Crystal record: In2Al4N3As3 (Cm)

This crystal was modelled from In2Al4P3As3 (Cm; itself made from AlAs by substitution) by replacing P by N.

VASP relaxed the cell in r2SCAN, with PBE PAW potentials (N, Al, As, In_d), a 520 eV cutoff, Gaussian smearing of 0.1 eV. A copy was also relaxed with PBEsol (VASP) and the machine-learned potential MACE-MPA-0.

Computing times, on virtual CPUs of a shared Intel Xeon server
Method | k-points | One run
r2SCAN (VASP) | 9×9×3 | 3.6 min on 12 CPUs
PBEsol (VASP) | 9×9×3 | 3.1 min on 4 CPUs
MACE-MPA-0 | n/a | under 1 s on 1 CPU
One run is the wall time to compute the 12-atom cell from scratch, at fixed geometry with those k-points, plus any analysis of its bands, orbitals and charges, which differs between methods.

The density of states is a broadened average over interpolated bands, and can be 20% or more from the value at the Fermi level itself.

The crystal is monoclinic (Cm). Its primitive cell in POSCAR format:
In2Al4N3As3
1.0
6.0343 -1.8513 -0.0511
6.0343 1.8513 -0.0511
-4.4677 0 9.4145
Al N As In
4 3 3 2
Direct
0.3263 0.3263 0.6851
0.0242 0.0242 0.4989
0.6461 0.6461 0.3494
0.3664 0.3664 0.2166
0.4811 0.4811 0.8437
0.5113 0.5113 0.3963
0.1643 0.1643 0.68
0.8433 0.8433 0.5498
0.1687 0.1687 0.2206
0.8287 0.8287 0.051
0 0 0.9654
0.6395 0.6395 0.7931

Property | Method and value
Formation energy (eV/atom) | r2SCAN gives −0.590, PBEsol gives −0.448, MACE-MPA-0 gives −0.470
Volume per atom (Å³) | r2SCAN gives 17.46, PBEsol gives 17.40, MACE-MPA-0 gives 17.80
Bulk modulus (GPa) | MACE-MPA-0 gives 94
Density of states within 0.4 eV of E_F (states/eV per atom) | r2SCAN gives 0.03, PBEsol gives 0.05

It has no band gap in r2SCAN, and the states at the Fermi level are mainly As p.

At 0 K, MACE-MPA-0 finds no imaginary vibration in a supercell of 48 atoms.